Crystal record: TaNb3Bi4 (C2)

TaNb3Bi4 was built from TaNb3P4 (C2; itself made from NbP by substitution) by replacing P by Bi.

We optimised the atoms and lattice with plane-wave PBEsol in Quantum ESPRESSO, keeping the symmetry.

Computing times, on virtual CPUs of a shared server
Method | k-points | One run
PBEsol (Quantum ESPRESSO) | 5×5×5 | 6.2 min on 8 CPUs
r2SCAN (VASP) | 5×5×5 | not given
One run is the wall time to compute the 8-atom cell from scratch, at fixed geometry with those k-points, plus any analysis of its bands, orbitals and charges, which differs between methods.

The crystal is monoclinic (C2). Its primitive cell in extended XYZ format, in Å:
8
Lattice="2.6966 -6.1684 0.0054 2.6966 6.1684 0.0054 0.0108 0 5.3931" pbc="T T T"
Bi 2.697 -5.179 0.005
Bi 4.038 -2.095 1.361
Bi 2.702 0.99 2.702
Bi 1.366 -2.095 4.042
Nb 1.34 -3.052 1.344
Nb 2.702 -6.148 2.702
Nb 4.064 -3.052 4.06
Ta 2.697 0.035 0.005

Formation energy (eV/atom): PBEsol gives 0.309
Volume per atom (Å³): PBEsol gives 22.43

It has no band gap in PBEsol. The machine-learned potential MACE-MPA-0 has no result, as it relaxes the crystal to another structure.

In PBEsol it is unstable against its elements.